Crystal record: Au2AlGaSSe3 (P3m1)

Au2AlGaSSe3 was built from In2Ga2SSe3 (P3m1; itself made from InSe by substitution) by making a 1 + 1 superlattice of Ga and Al (0001) planes, then replacing In by Au.

How was it computed?
Structure relaxed by PBE+D3(BJ) in the program VASP.

Computing times, on virtual CPUs of a shared server
Method | k-points | One run
PBE+D3(BJ) (VASP) | 12×12×3 | 3 min on 1 CPU
One run is the wall time to compute the 8-atom cell from scratch, at fixed geometry with those k-points, plus any analysis of its bands, orbitals and charges, which differs between methods.

The cell's proportions changed by 70% as it relaxed. A machine-learned potential finds that this structure, once disturbed, distorts and gains at least 101 meV per atom. The formation energy's elemental references include the S8 molecule.

What does the calculation predict?
Property | PBE+D3(BJ)
Formation energy (eV/atom) | −0.188
Volume per atom (Å³) | 22.85

It has no band gap in PBE+D3(BJ).

Where are the atoms?
The crystal is trigonal (P3m1). Its primitive cell in extended XYZ format, in Å:
8
Lattice="3.7923 2.1895 0 -3.7923 2.1895 0 0 0 11.006" pbc="T T T"
S 1.264 2.189 1.086
Al 1.264 2.189 7.014
Ga -1.264 2.189 1.476
Se 1.264 2.189 4.39
Se -1.264 2.189 9.873
Se -1.264 2.189 6.633
Au -1.264 2.189 4.006
Au 1.264 2.189 9.546